Computed properties of Zr2RuGe (P21/m)

Zr2RuGe was derived from Zr2CoGe (P21/m) by replacing Co by Ru.

Method
The geometry is from r2SCAN (500 eV cutoff) under symmetry constraints. Values from the hybrid HSE06 and PBEsol follow a separate relaxation.

Computing times, on virtual CPUs of a shared AMD EPYC server
Method | k-points | One run
r2SCAN | 7×9×5 | 71 s on 1 CPU
PBEsol | 7×9×5 | 47 s on 1 CPU
r2SCAN+rVV10 | 7×9×5 | 54 s on 1 CPU
HSEsol | 6×7×4 | 90 s on 4 CPUs
HSE06 | 6×7×4 | 77 s on 4 CPUs
PBEsol+DMFT (w2dynamics) | 8×6×6 | not given
One run is the wall time to compute the 8-atom cell from scratch, at fixed geometry with those k-points, plus any analysis of its bands, orbitals and charges, which differs between methods. DMFT's k-points and times are for primitive cells, which can have fewer atoms, and one run covers its bands and all the iterations of its loop.

A machine-learned potential finds that this structure, once disturbed, distorts and gains at least 12 meV per atom. HSE06 tends to make a metal's bands too wide and its moments too large, so a GGA is often nearer to measurement. The density of states is a broadened average over interpolated bands, and can be 20% or more from the value at the Fermi level itself.

Structure
The crystal is monoclinic (P21/m). Its primitive cell in JSON:
{"lattice_angstrom": [[5.4766, 0.0, 0.0626], [0.0, 4.0874, 0.0], [-2.6027, 0.0, 6.7341]], "species": ["Ru", "Ru", "Ge", "Ge", "Zr", "Zr", "Zr", "Zr"], "fractional": [[0.6548, 0.75, 0.2884], [0.3452, 0.25, 0.7116], [0.6821, 0.75, 0.7927], [0.3179, 0.25, 0.2073], [0.2082, 0.75, 0.4437], [0.7918, 0.25, 0.5563], [0.2289, 0.75, 0.9099], [0.7711, 0.25, 0.0901]]}

Properties
Method | Formation energy (eV/atom) | Volume per atom (Å³) | Bulk modulus (GPa) | Density of states at E_F (states/eV per atom)
r2SCAN | −0.707 | 18.93 | n/a | 0.46
HSE06 | −0.777 | 18.70 | n/a | 0.25
PBEsol | −0.663 | 18.40 | 144 | 0.58

It has no band gap in r2SCAN, and the states at the Fermi level are mainly Zr d. It has none in HSEsol or HSE06 either. Dynamical mean-field theory (PBEsol+DMFT in w2dynamics; U = 4.7 eV and J = 0.62 eV on Ru d) describes the paramagnet at 600 K. Such results depend on U and J. The paramagnet is a Fermi liquid. It has a mass enhancement of 1.0 and no large unscreened d moment.

Stability
At 0 K, r2SCAN finds no imaginary vibration at the zone centre, though the machine-learned potential SevenNet-0 finds a vibration that is very soft or unstable.